Crystal record: Ge2Bi2SeTe4 (Cm)

This crystal was derived from Ge2Sb2SeTe4 (Cm; itself made from Ge2Sb2Te5 by substitution) by replacing Sb by Bi.

We optimised the atoms and lattice with plane-wave PBEsol in VASP, keeping the symmetry. We then ran the hybrid HSE06@PBE (GPAW) on the result. For comparison we relaxed it with the machine-learned potential MACE-MPA-0.

Computing times, on virtual CPUs of a shared server
Method | k-points | One run
PBEsol (VASP) | 6×6×4 | not given
GLLB-SC (GPAW) | 6×6×4 | 5.1 min on 2 CPUs
HSE06@PBE (GPAW) | 3×3×2 | 3.4 min on 2 CPUs
MACE-MPA-0 | n/a | under 1 s on 1 CPU
One run is the wall time to compute the 9-atom cell from scratch, at fixed geometry with those k-points, plus any analysis of its bands, orbitals and charges, which differs between methods.

A machine-learned potential finds that this structure, once disturbed, distorts and gains at least 19 meV per atom. Spin-orbit coupling is left out of the properties listed below, though the crystal holds Bi and Te. A review of the runs doubts the band gap from PBEsol (VASP), GLLB-SC (GPAW) and HSE06@PBE (GPAW), as the k-points may have missed a band edge, or a crossing of bands.

Property | Method and value
Band gap (eV) | PBEsol gives 0.29, HSE06@PBE gives 0.44
Formation energy (eV/atom) | PBEsol gives −0.118, MACE-MPA-0 gives −0.159
Volume per atom (Å³) | PBEsol gives 30.47, MACE-MPA-0 gives 32.71

The PBEsol gap is so narrow that the bands may be crossed or inverted.

At 0 K, MACE-MPA-0 finds it unstable, with imaginary vibration at the zone centre (down to 120i cm⁻¹).

data_Ge2Bi2SeTe4
_symmetry_space_group_name_H-M 'Cm'
_symmetry_Int_Tables_number 8
_cell_length_a 13.363
_cell_length_b 6.055
_cell_length_c 9.512
_cell_angle_alpha 90
_cell_angle_beta 134.56
_cell_angle_gamma 90
loop_
_atom_site_label
_atom_site_fract_x
_atom_site_fract_y
_atom_site_fract_z
Ge1 0.5069 0 0.0171
Ge2 0.7293 0 0.6454
Se1 0.9823 0 0.9752
Bi1 0.8947 0 0.2043
Bi2 0.103 0 0.7991
Te1 0.5865 0 0.775
Te2 0.7807 0 0.3834
Te3 0.2075 0 0.5988
Te4 0.4092 0 0.2018

Bi has 1 Se at 3.03 to 3.12 and 5 Te at 2.98 to 3.21 Å.